Tetragonal LaPt3B from first principles

The starting structure is a calculated one from the Open Quantum Materials Database.

We optimised the atoms and lattice with plane-wave r2SCAN, keeping the symmetry. For comparison we relaxed it with PBEsol.

Computing times, on virtual CPUs of a shared Intel Xeon server
Method | k-points | One run
r2SCAN | 10×10×8 | 2.1 min on 1 CPU
PBEsol | 10×10×8 | 80 s on 1 CPU
r2SCAN+D3(BJ)-ATM | 10×10×8 | 74 s on 1 CPU
HSE06 | 8×8×7 | 2 min on 4 CPUs
One run is the wall time to compute the 5-atom cell from scratch, at fixed geometry with those k-points, plus any analysis of its bands, orbitals and charges, which differs between methods.

The plasma energy is the unscreened one, from the bands' slopes on the Fermi surface, which was sampled on a fine grid of its own, and not on the k-mesh. It is not the plasmon's energy, which is shifted by transitions between bands. Among metals that have been measured, Drude fits to optical data mostly come within 10% of such values for simple and noble metals. They are up to about 40% lower for transition metals and their compounds, and lower still for strongly correlated ones. The mean over directions is a root mean square. Spin-orbit coupling can matter with Pt: in tests on metals with 5d elements, it lowered the plasma energy by 5% typically and 17% at most. The resistivity is only the part that phonons cause in a perfect, ordered crystal, by the Boltzmann equation with harmonic phonons and no thermal expansion. In tests, half of 74 compounds measured 1.1 to 2 times r2SCAN's value, or 1.2 to 2.1 times PBEsol's, in part from their defects. A quarter measured more, carbides often several times as much, and a few about a third less than was computed. Spin-orbit coupling is left out, and can matter with Pt: in tests with Ta, W, Re, Ir and Pt, leaving it out put the resistivity 4 to 36% low. The mean over directions is the inverse of the mean conductivity, and is near a polycrystal's value.

The crystal is tetragonal, P4mm (No. 99), with a = 4.040 Å, c = 5.140 Å. Its sites are B 1b (1/2, 1/2, 0.698); La 1a (0, 0, 0.999); Pt 1b (1/2, 1/2, 0.112), 2c (0, 1/2, 0.514).

At 0 K, r2SCAN finds no imaginary vibration in a supercell of 90 atoms.

Property | Method and value
Formation energy (eV/atom) | r2SCAN gives −0.981, PBEsol gives −0.893
Volume per atom (Å³) | r2SCAN gives 16.78, PBEsol gives 16.35
Resistivity from phonons at 300 K (mean over directions), in μΩ cm | r2SCAN gives 8.6, PBEsol gives 8.2
Drude plasma energy (mean over directions), in eV | r2SCAN gives 3.59, PBEsol gives 3.58

It has no band gap in r2SCAN. It has none in HSE06 either.